Relaxed structures: BiSeBr

In BiSeBr, every Bi atom was replaced by As, Sb or La. Each began in the structure of BiSeBr, and the atoms and the lattice relaxed within its symmetry.

BiSeBr (P21/m), relaxed in vdW-DF3-opt2 (Quantum ESPRESSO):
{"group": "P2_1/m", "cell": {"a": 6.251, "b": 4.147, "c": 7.321, "beta": 90.73}, "sites": [["Bi", "2e", 0.0167, 0.75, 0.2281], ["Br", "2e", 0.2778, 0.75, 0.5915], ["Se", "2e", 0.2717, 0.25, 0.075]]}

BiSeBr (P21/m), relaxed in r2SCAN+D3(BJ)-ATM (our DFT code):
{"group": "P2_1/m", "cell": {"a": 6.398, "b": 4.145, "c": 7.317, "beta": 90.73}, "sites": [["Bi", "2e", 0.0136, 0.75, 0.2277], ["Br", "2e", 0.2717, 0.75, 0.592], ["Se", "2e", 0.2598, 0.25, 0.0761]]}

AsSeBr (P21/m), relaxed in HSE06+D3 (VASP):
{"group": "P2_1/m", "cell": {"a": 6.468, "b": 3.779, "c": 6.664, "beta": 91.4}, "sites": [["As", "2e", 0.005, 0.25, 0.7761], ["Br", "2e", 0.2696, 0.75, 0.6106], ["Se", "2e", 0.2253, 0.25, 0.0817]]}

AsSeBr (P21/m), relaxed in LDA (GPAW):
{"group": "P2_1/m", "cell": {"a": 6.065, "b": 3.727, "c": 6.53, "beta": 91.1}, "sites": [["As", "2e", 0.0071, 0.75, 0.2278], ["Br", "2e", 0.2761, 0.75, 0.5956], ["Se", "2e", 0.2497, 0.25, 0.0806]]}

AsSeBr (P21/m), relaxed in vdW-DF3-opt2 (Quantum ESPRESSO):
{"group": "P2_1/m", "cell": {"a": 6.279, "b": 3.796, "c": 6.665, "beta": 91.32}, "sites": [["As", "2e", 0.0049, 0.75, 0.2271], ["Br", "2e", 0.2749, 0.75, 0.5983], ["Se", "2e", 0.2434, 0.25, 0.0811]]}

AsSeBr (P21/m), relaxed in r2SCAN+D3(BJ)-ATM (our DFT code):
{"group": "P2_1/m", "cell": {"a": 6.423, "b": 3.789, "c": 6.635, "beta": 91.13}, "sites": [["As", "2e", 0.0031, 0.25, 0.7747], ["Br", "2e", 0.2742, 0.75, 0.6046], ["Se", "2e", 0.2305, 0.25, 0.0821]]}

SbSeBr (P21/m), relaxed in HSE06+D3 (VASP):
{"group": "P2_1/m", "cell": {"a": 6.356, "b": 4.051, "c": 7.342, "beta": 90.29}, "sites": [["Br", "2e", 0.2747, 0.75, 0.6228], ["Sb", "2e", 0.0064, 0.75, 0.2223], ["Se", "2e", 0.2446, 0.25, 0.0611]]}

SbSeBr (P21/m), relaxed in rVV10 (our DFT code):
{"group": "P2_1/m", "cell": {"a": 6.242, "b": 4.115, "c": 7.253, "beta": 90.73}, "sites": [["Br", "2e", 0.2873, 0.75, 0.6008], ["Sb", "2e", 0.0112, 0.75, 0.228], ["Se", "2e", 0.2638, 0.25, 0.0726]]}

SbSeBr (P21/m), relaxed in r2SCAN+D3(BJ) (our DFT code):
{"group": "P2_1/m", "cell": {"a": 6.352, "b": 4.048, "c": 7.181, "beta": 90.06}, "sites": [["Br", "2e", 0.287, 0.25, 0.385], ["Sb", "2e", 0.0035, 0.25, 0.7731], ["Se", "2e", 0.2479, 0.75, 0.9336]]}

SbSeBr (P21/m), relaxed in vdW-DF3-opt2 (Quantum ESPRESSO):
{"group": "P2_1/m", "cell": {"a": 6.273, "b": 4.054, "c": 7.133, "beta": 90.61}, "sites": [["Br", "2e", 0.286, 0.75, 0.603], ["Sb", "2e", 0.0103, 0.75, 0.2287], ["Se", "2e", 0.2602, 0.25, 0.0717]]}

SbSeBr (P21/m), relaxed in r2SCAN+D3(BJ)-ATM (our DFT code):
{"group": "P2_1/m", "cell": {"a": 6.379, "b": 4.053, "c": 7.203, "beta": 90.04}, "sites": [["Br", "2e", 0.2855, 0.25, 0.3842], ["Sb", "2e", 0.0034, 0.25, 0.7736], ["Se", "2e", 0.2466, 0.75, 0.9339]]}

SbSeBr (P21/m), relaxed in LDA (CP2K):
{"group": "P2_1/m", "cell": {"a": 6.073, "b": 4.006, "c": 7.059, "beta": 90.76}, "sites": [["Br", "2e", 0.29, 0.75, 0.6019], ["Sb", "2e", 0.0124, 0.75, 0.2283], ["Se", "2e", 0.2664, 0.25, 0.0719]]}

LaSeBr (P4/nmm), relaxed in HSE06+D3 (VASP):
{"group": "P4/nmm", "origin": 2, "cell": {"a": 4.506, "c": 7.987}, "sites": [["Br", "2b", 0.25, 0.75, 0.5], ["La", "2c", 0.25, 0.25, 0.7704], ["Se", "2c", 0.25, 0.25, 0.1405]]}

LaSeBr (P4/nmm), relaxed in rVV10 (our DFT code):
{"group": "P4/nmm", "origin": 2, "cell": {"a": 4.574, "c": 8.106}, "sites": [["Br", "2b", 0.25, 0.75, 0.5], ["La", "2c", 0.25, 0.25, 0.7708], ["Se", "2c", 0.25, 0.25, 0.1406]]}

LaSeBr (P4/nmm), relaxed in r2SCAN+D3(BJ) (our DFT code):
{"group": "P4/nmm", "origin": 2, "cell": {"a": 4.526, "c": 8.001}, "sites": [["Br", "2b", 0.25, 0.75, 0.5], ["La", "2c", 0.25, 0.25, 0.7708], ["Se", "2c", 0.25, 0.25, 0.1406]]}

LaSeBr (P4/nmm), relaxed in vdW-DF3-opt2 (Quantum ESPRESSO):
{"group": "P4/nmm", "origin": 2, "cell": {"a": 4.513, "c": 8.006}, "sites": [["Br", "2b", 0.25, 0.75, 0.5], ["La", "2c", 0.25, 0.25, 0.7703], ["Se", "2c", 0.25, 0.25, 0.1418]]}

LaSeBr (P4/nmm), relaxed in r2SCAN+D3(BJ)-ATM (our DFT code):
{"group": "P4/nmm", "origin": 2, "cell": {"a": 4.533, "c": 8.008}, "sites": [["Br", "2b", 0.25, 0.75, 0.5], ["La", "2c", 0.25, 0.25, 0.7707], ["Se", "2c", 0.25, 0.25, 0.1405]]}

LaSeBr (P4/nmm), relaxed in LDA (CP2K):
{"group": "P4/nmm", "origin": 2, "cell": {"a": 4.45, "c": 7.919}, "sites": [["Br", "2b", 0.25, 0.75, 0.5], ["La", "2c", 0.25, 0.25, 0.7703], ["Se", "2c", 0.25, 0.25, 0.1425]]}
